Tetragonal Mo2VSi2 from first principles

This crystal was derived from Ti2NbSi2 (P4/mbm) by replacing Nb by V, then replacing Ti by Mo.

How was it computed?
We optimised the atoms and lattice with plane-wave r2SCAN in VASP, keeping the symmetry. We then ran revTPSS (VASP) on the result. For comparison we relaxed it with PBEsol (VASP) and the machine-learned potential PET-OMAD-S.

Computing times, on virtual CPUs of a shared Intel Xeon server
Method | k-points | One run
r2SCAN (VASP) | 5×5×9 | not given
r2SCAN (GPAW) | 5×5×9 | 1.8 min on 6 CPUs
PBEsol (VASP) | 5×5×9 | not given
revTPSS (VASP) | 5×5×9 | not given
SCAN+rVV10 (VASP) | 5×5×9 | not given
PET-OMAD-S | n/a | under 1 s on 1 CPU
One run is the wall time to compute the 10-atom cell from scratch, at fixed geometry with those k-points, plus any analysis of its bands, orbitals and charges, which differs between methods.

The density of states is a broadened average over interpolated bands, and can be 20% or more from the value at the Fermi level itself.

Where are the atoms?
The crystal is tetragonal (P4/mbm). Its primitive cell in POSCAR format:
Mo2VSi2
1.0
6.4562 0 0
0 6.4562 0
0 0 3.3292
Si Mo V
4 4 2
Direct
0.3664 0.8664 0.5
0.6336 0.1336 0.5
0.1336 0.3664 0.5
0.8664 0.6336 0.5
0.1652 0.6652 0
0.8348 0.3348 0
0.3348 0.1652 0
0.6652 0.8348 0
0 0 0.5
0.5 0.5 0.5

What does the calculation predict?
Method | Formation energy (eV/atom) | Volume per atom (Å³) | Density of states at E_F (states/eV per atom)
r2SCAN | −0.350 | 13.88 | 0.73
PBEsol | −0.393 | 13.72 | 0.83
PET-OMAD-S | −0.397 | 13.70 | n/a
revTPSS | n/a | n/a | 0.81

It has no band gap in r2SCAN, and the states at the Fermi level are mainly V d and Mo d.

What is known of its stability?
At 0 K, PET-OMAD-S finds it unstable, with imaginary vibration at the zone centre (down to 94i cm⁻¹).